Relaxed structures: MgZnO2

In MgZnO2, every Zn atom was replaced by Ca or Ge. Each began in the structure of MgZnO2, and the atoms and the lattice relaxed within its symmetry.

MgZnO2 (R-3m), relaxed in PBE (CP2K):
{"group": "R-3m", "cell": {"a": 3.056, "c": 14.875}, "sites": [["Mg", "3a", 0, 0, 0], ["O", "6c", 0, 0, 0.2523], ["Zn", "3b", 0, 0, 0.5]]}

MgCaO2 (R-3m), relaxed in PBE (CP2K):
{"group": "R-3m", "cell": {"a": 3.237, "c": 15.854}, "sites": [["Ca", "3b", 0, 0, 0.5], ["Mg", "3a", 0, 0, 0], ["O", "6c", 0, 0, 0.2573]]}
